Relaxed structures: MgCdZnO3

Biaxial strain was applied to MgCdZnO3 in the (001) plane. Positive strain is tensile. Indices refer to the conventional cell of the ordered crystal (Cm). The atoms and the rest of the lattice relaxed, so that the only stress is the imposed one.

MgCdZnO3 (Cm), -3% biaxial strain in the (001) plane, relaxed in PBE (VASP):
{"group": "Cm", "cell": {"a": 11.901, "b": 3.291, "c": 8.371, "beta": 102.9}, "sites": [["Cd", "2a", 0.2147, 0.5, 0.9326], ["Cd", "2a", 0.4492, 0, 0.8889], ["Mg", "2a", 0.1127, 0, 0.2339], ["Mg", "2a", 0.2791, 0.5, 0.542], ["O", "2a", 0.0956, 0.5, 0.1023], ["O", "2a", 0.1513, 0.5, 0.6639], ["O", "2a", 0.2587, 0, 0.4059], ["O", "2a", 0.3249, 0, 0.0473], ["O", "2a", 0.4252, 0.5, 0.7091], ["O", "2a", 0.485, 0.5, 0.3548], ["Zn", "2a", 0.0547, 0, 0.5937], ["Zn", "2a", 0.3885, 0, 0.2862]]}

MgCdZnO3 (Cm), -1.5% biaxial strain in the (001) plane, relaxed in PBE (VASP):
{"group": "Cm", "cell": {"a": 12.085, "b": 3.341, "c": 8.265, "beta": 103.38}, "sites": [["Cd", "2a", 0.2155, 0.5, 0.9356], ["Cd", "2a", 0.4489, 0, 0.8883], ["Mg", "2a", 0.112, 0, 0.2343], ["Mg", "2a", 0.2788, 0.5, 0.5418], ["O", "2a", 0.0961, 0.5, 0.1034], ["O", "2a", 0.1503, 0.5, 0.6615], ["O", "2a", 0.2592, 0, 0.4063], ["O", "2a", 0.3245, 0, 0.0448], ["O", "2a", 0.426, 0.5, 0.7088], ["O", "2a", 0.4838, 0.5, 0.3524], ["Zn", "2a", 0.0553, 0, 0.5952], ["Zn", "2a", 0.389, 0, 0.2881]]}

MgCdZnO3 (Cm), +1.5% biaxial strain in the (001) plane, relaxed in PBE (VASP):
{"group": "Cm", "cell": {"a": 12.453, "b": 3.443, "c": 8.037, "beta": 104.27}, "sites": [["Cd", "2a", 0.2174, 0.5, 0.9415], ["Cd", "2a", 0.4488, 0, 0.8876], ["Mg", "2a", 0.1112, 0, 0.2356], ["Mg", "2a", 0.2782, 0.5, 0.5416], ["O", "2a", 0.0974, 0.5, 0.1063], ["O", "2a", 0.1481, 0.5, 0.6564], ["O", "2a", 0.2606, 0, 0.4075], ["O", "2a", 0.3233, 0, 0.0391], ["O", "2a", 0.4271, 0.5, 0.7087], ["O", "2a", 0.4814, 0.5, 0.3471], ["Zn", "2a", 0.056, 0, 0.598], ["Zn", "2a", 0.39, 0, 0.2912]]}

MgCdZnO3 (Cm), +3% biaxial strain in the (001) plane, relaxed in PBE (VASP):
{"group": "Cm", "cell": {"a": 12.637, "b": 3.494, "c": 7.916, "beta": 104.73}, "sites": [["Cd", "2a", 0.2183, 0.5, 0.9446], ["Cd", "2a", 0.4487, 0, 0.8874], ["Mg", "2a", 0.1109, 0, 0.2364], ["Mg", "2a", 0.278, 0.5, 0.5415], ["O", "2a", 0.0981, 0.5, 0.108], ["O", "2a", 0.1469, 0.5, 0.6536], ["O", "2a", 0.2615, 0, 0.4083], ["O", "2a", 0.3224, 0, 0.0358], ["O", "2a", 0.4278, 0.5, 0.709], ["O", "2a", 0.4803, 0.5, 0.3441], ["Zn", "2a", 0.0561, 0, 0.5993], ["Zn", "2a", 0.3905, 0, 0.2925]]}

MgCdZnO3 (Cm), +3% biaxial strain in the (001) plane, other dimensions held, relaxed in PBE (VASP):
{"group": "Cm", "cell": {"a": 12.637, "b": 3.494, "c": 8.168, "beta": 104.22}, "sites": [["Cd", "2a", 0.2184, 0.5, 0.9429], ["Cd", "2a", 0.4489, 0, 0.8872], ["Mg", "2a", 0.1111, 0, 0.235], ["Mg", "2a", 0.2779, 0.5, 0.5419], ["O", "2a", 0.0973, 0.5, 0.1048], ["O", "2a", 0.1478, 0.5, 0.658], ["O", "2a", 0.2607, 0, 0.4069], ["O", "2a", 0.3237, 0, 0.0387], ["O", "2a", 0.4268, 0.5, 0.7094], ["O", "2a", 0.4819, 0.5, 0.348], ["Zn", "2a", 0.0551, 0, 0.5979], ["Zn", "2a", 0.3897, 0, 0.2899]]}
